Crystal record: La6AsP3 (Cm)

This crystal was built from La3P2 (P-3m1) by replacing 25% of the P by As in an ordered pattern.

How was it computed?
We optimised the atoms and lattice with plane-wave r2SCAN, keeping the symmetry. For comparison we relaxed it with the hybrid HSE06, PBEsol and the machine-learned potential MACE-MPA-0.

Computing times, on virtual CPUs of a shared AMD EPYC server
Method | k-points | One run
r2SCAN | 7×7×7 | 3.6 min on 2 CPUs
PBEsol | 7×7×7 | 4 min on 1 CPU
r2SCAN+D3(BJ)-ATM | 7×7×7 | 2.6 min on 2 CPUs
HSE06 | 7×7×7 | 1.7 min on 16 CPUs
MACE-MPA-0 | n/a | under 1 s on 1 CPU
One run is the wall time to compute the 10-atom cell from scratch, at fixed geometry with those k-points, plus any analysis of its bands, orbitals and charges, which differs between methods.

The formation energy's elemental references include orthorhombic P. HSE06 tends to make a metal's bands too wide and its moments too large, so a GGA is often nearer to measurement. The density of states is a broadened average over interpolated bands, and can be 20% or more from the value at the Fermi level itself.

Where are the atoms?
The crystal is monoclinic (Cm). Its primitive cell in extended XYZ format, in Å:
10
Lattice="-4.2623 0 0 0 7.3838 0.0112 -2.1312 -3.7076 -10.4344" pbc="T T T"
As -2.131 6.155 -1.804
P -4.262 2.465 -1.785
P -4.262 -2.477 -8.613
P -2.131 1.21 -8.628
La -2.131 -3.685 -10.402
La -4.262 -0.038 -10.409
La -2.131 -1.243 -7.055
La -4.262 2.432 -7.064
La -4.262 4.872 -3.413
La -2.131 1.289 -3.382

What does the calculation predict?
Formation energy (eV/atom): r2SCAN gives −1.416, HSE06 gives −1.427, PBEsol gives −1.194, MACE-MPA-0 gives −1.223
Volume per atom (Å³): r2SCAN gives 32.82, HSE06 gives 32.49, PBEsol gives 31.22, MACE-MPA-0 gives 32.53
Bulk modulus (GPa): MACE-MPA-0 gives 38
Density of states within 0.4 eV of E_F (states/eV per atom): r2SCAN gives 0.76, HSE06 gives 0.57, PBEsol gives 0.85

It has no band gap in r2SCAN, and the states at the Fermi level are mainly La d. It has none in HSE06 either.

What is known of its stability?
At 0 K, r2SCAN finds no imaginary vibration at the zone centre.